Relaxed structures: V4Co4SnSi3

In V4Co4SnSi3, every Co atom was replaced by Ni or W. Each began in the structure of V4Co4SnSi3, and the atoms and the lattice relaxed within its symmetry.

V4Co4SnSi3 (P-43m), relaxed in r2SCAN (VASP):
{"group": "P-43m", "cell": {"a": 5.481}, "sites": [["Co", "4e", 0.2586, 0.2586, 0.7414], ["Si", "3c", 0, 0.5, 0.5], ["Sn", "1a", 0, 0, 0], ["V", "1b", 0.5, 0.5, 0.5], ["V", "3d", 0, 0, 0.5]]}

V4W4SnSi3 (P-43m), spin-polarized, unstable to distortion according to a learned potential, relaxed in r2SCAN (VASP):
{"group": "P-43m", "cell": {"a": 5.987}, "sites": [["Si", "3c", 0, 0.5, 0.5], ["Sn", "1a", 0, 0, 0], ["V", "1b", 0.5, 0.5, 0.5], ["V", "3d", 0, 0, 0.5], ["W", "4e", 0.2619, 0.2619, 0.7381]]}

V4W4SnSi3 (P-43m), held on the lattice of V4Co4SnSi3, spin-polarized, relaxed in PBE (VASP):
{"group": "P-43m", "cell": {"a": 5.518}, "sites": [["Si", "3c", 0, 0.5, 0.5], ["Sn", "1a", 0, 0, 0], ["V", "1b", 0.5, 0.5, 0.5], ["V", "3d", 0, 0, 0.5], ["W", "4e", 0.2627, 0.2627, 0.7373]]}
